SrRh2Zn (R-3m)

The starting structure is a calculated one from the Alexandria database (agm002359826).

Structure relaxed by r2SCAN in our DFT code. Also run on that structure: the hybrid HSE06 (our DFT code). Relaxed separately: PBEsol (our DFT code) and the machine-learned potential PET-MAD-S 1.6.

Computing times, on virtual CPUs of a shared AMD EPYC server
Method | k-points | One run
r2SCAN (our DFT code) | 10×10×10 | 51 s on 1 CPU
r2SCAN (VASP) | 10×10×10 | not given
PBEsol (our DFT code) | 10×10×10 | 27 s on 1 CPU
r2SCAN+D3(BJ)-ATM (our DFT code) | 10×10×10 | 30 s on 1 CPU
HSE06 (our DFT code) | 10×10×10 | 35 s on 8 CPUs
PET-MAD-S 1.6 | n/a | under 1 s on 1 CPU
One run is the wall time to compute the 4-atom cell from scratch, at fixed geometry with those k-points, plus any analysis of its bands, orbitals and charges, which differs between methods.

The Fermi velocity is from interpolated bands, which at times puts it 10 to 20% too low. HSE06 tends to make a metal's bands too wide and its moments too large, so a GGA is often nearer to measurement. The density of states is a broadened average over interpolated bands, and can be 20% or more from the value at the Fermi level itself.

The crystal is trigonal (R-3m). Its primitive cell in extended XYZ format, in Å:
4
Lattice="-4.4037 0 0 2.2019 -3.8137 0 2.2019 1.2712 5.2802" pbc="T T T"
Zn 2.202 -1.271 2.64
Sr 0 0 0
Rh 0 0 2.85
Rh 0 -2.542 2.431

Property | r2SCAN | HSE06 | PBEsol | PET-MAD-S 1.6
Formation energy (eV/atom) | −0.343 | n/a | −0.237 | −0.393
Volume per atom (Å³) | 22.17 | n/a | 21.72 | 21.89
Bulk modulus (GPa) | n/a | n/a | 81 | 76
Density of states at E_F (states/eV per atom) | 0.68 | 0.40 | 0.76 | n/a
Shear modulus (GPa) | n/a | n/a | 32 | 36
Highest phonon at Γ (cm⁻¹) | n/a | n/a | 245 | 247
Mean Fermi velocity (10⁵ m/s) | 2.5 | 4.7 | 2.2 | n/a

It has no band gap in r2SCAN, and the states at the Fermi level are mainly Rh d. It has none in HSE06 either.

At 0 K, PBEsol finds no imaginary vibration at the zone centre.